Relaxed structures: MoGa4

In MoGa4, every Mo atom was replaced by Cr or W. Each began in the structure of MoGa4, and the atoms and the lattice relaxed within its symmetry.

CrGa4 (Immm), held on the lattice of MoGa4, spin-polarized, relaxed in PBE (GPAW):
{"group": "Immm", "cell": {"a": 3.948, "b": 6.001, "c": 7.501}, "sites": [["Cr", "2a", 0, 0, 0], ["Ga", "8l", 0, 0.2238, 0.3401]]}
